Relaxed structures: NbMnRuGa

Biaxial strain was applied to NbMnRuGa in the (001) plane. Positive strain is tensile. The atoms and the rest of the lattice relaxed, so that the only stress is the imposed one.

NbMnRuGa (F-43m), spin-polarized, relaxed in LDA (GPAW):
{"group": "F-43m", "cell": {"a": 5.987}, "sites": [["Ga", "4b", 0, 0, 0.5], ["Mn", "4c", 0.25, 0.25, 0.25], ["Nb", "4a", 0, 0, 0], ["Ru", "4d", 0.25, 0.25, 0.75]]}

NbMnRuGa (F-43m), spin-polarized, relaxed in r2SCAN+rVV10 (VASP) (doubtful):
{"group": "F-43m", "cell": {"a": 6.184}, "sites": [["Ga", "4b", 0, 0, 0.5], ["Mn", "4c", 0.25, 0.25, 0.25], ["Nb", "4a", 0, 0, 0], ["Ru", "4d", 0.25, 0.25, 0.75]]}

NbMnRuGa (F-43m), -1.5% biaxial strain in the (001) plane, spin-polarized, relaxed in PBEsol (VASP):
{"group": "I-4m2", "cell": {"a": 4.204, "c": 6.143}, "sites": [["Ga", "2b", 0, 0, 0.5], ["Mn", "2d", 0, 0.5, 0.75], ["Nb", "2a", 0, 0, 0], ["Ru", "2c", 0, 0.5, 0.25]]}

NbMnRuGa (F-43m), -1.5% biaxial strain in the (001) plane, spin-polarized, relaxed in LDA (GPAW):
{"group": "I-4m2", "cell": {"a": 4.17, "c": 6.094}, "sites": [["Ga", "2b", 0, 0, 0.5], ["Mn", "2d", 0, 0.5, 0.75], ["Nb", "2a", 0, 0, 0], ["Ru", "2c", 0, 0.5, 0.25]]}

NbMnRuGa (F-43m), -3% biaxial strain in the (001) plane, spin-polarized, relaxed in PBEsol (VASP):
{"group": "I-4m2", "cell": {"a": 4.14, "c": 6.265}, "sites": [["Ga", "2b", 0, 0, 0.5], ["Mn", "2d", 0, 0.5, 0.75], ["Nb", "2a", 0, 0, 0], ["Ru", "2c", 0, 0.5, 0.25]]}

NbMnRuGa (F-43m), -3% biaxial strain in the (001) plane, spin-polarized, relaxed in LDA (GPAW):
{"group": "I-4m2", "cell": {"a": 4.106, "c": 6.215}, "sites": [["Ga", "2b", 0, 0, 0.5], ["Mn", "2d", 0, 0.5, 0.75], ["Nb", "2a", 0, 0, 0], ["Ru", "2c", 0, 0.5, 0.25]]}

NbMnRuGa (F-43m), -3% biaxial strain in the (001) plane, spin-polarized, relaxed in r2SCAN+rVV10 (VASP):
{"group": "I-4m2", "cell": {"a": 4.162, "c": 6.322}, "sites": [["Ga", "2b", 0, 0, 0.5], ["Mn", "2d", 0, 0.5, 0.75], ["Nb", "2a", 0, 0, 0], ["Ru", "2c", 0, 0.5, 0.25]]}

NbMnRuGa (F-43m), -4.5% biaxial strain in the (001) plane, spin-polarized, relaxed in PBEsol (VASP):
{"group": "I-4m2", "cell": {"a": 4.076, "c": 6.403}, "sites": [["Ga", "2b", 0, 0, 0.5], ["Mn", "2d", 0, 0.5, 0.75], ["Nb", "2a", 0, 0, 0], ["Ru", "2c", 0, 0.5, 0.25]]}

NbMnRuGa (F-43m), -4.5% biaxial strain in the (001) plane, spin-polarized, relaxed in LDA (GPAW):
{"group": "I-4m2", "cell": {"a": 4.043, "c": 6.353}, "sites": [["Ga", "2b", 0, 0, 0.5], ["Mn", "2d", 0, 0.5, 0.75], ["Nb", "2a", 0, 0, 0], ["Ru", "2c", 0, 0.5, 0.25]]}

NbMnRuGa (F-43m), -4.5% biaxial strain in the (001) plane, spin-polarized, relaxed in r2SCAN+rVV10 (VASP) (doubtful):
{"group": "I-4m2", "cell": {"a": 4.098, "c": 6.978}, "sites": [["Ga", "2b", 0, 0, 0.5], ["Mn", "2d", 0, 0.5, 0.75], ["Nb", "2a", 0, 0, 0], ["Ru", "2c", 0, 0.5, 0.25]]}

NbMnRuGa (F-43m), -4.5% biaxial strain in the (001) plane, other dimensions held, spin-polarized, relaxed in PBEsol (VASP):
{"group": "I-4m2", "cell": {"a": 4.076, "c": 6.035}, "sites": [["Ga", "2b", 0, 0, 0.5], ["Mn", "2d", 0, 0.5, 0.75], ["Nb", "2a", 0, 0, 0], ["Ru", "2c", 0, 0.5, 0.25]]}

NbMnRuGa (F-43m), -4.5% biaxial strain in the (001) plane, other dimensions held, spin-polarized, relaxed in LDA (GPAW):
{"group": "I-4m2", "cell": {"a": 4.043, "c": 5.987}, "sites": [["Ga", "2b", 0, 0, 0.5], ["Mn", "2d", 0, 0.5, 0.75], ["Nb", "2a", 0, 0, 0], ["Ru", "2c", 0, 0.5, 0.25]]}

NbMnRuGa (F-43m), -4.5% biaxial strain in the (001) plane, other dimensions held, spin-polarized, relaxed in r2SCAN+rVV10 (VASP):
{"group": "I-4m2", "cell": {"a": 4.098, "c": 6.068}, "sites": [["Ga", "2b", 0, 0, 0.5], ["Mn", "2d", 0, 0.5, 0.75], ["Nb", "2a", 0, 0, 0], ["Ru", "2c", 0, 0.5, 0.25]]}
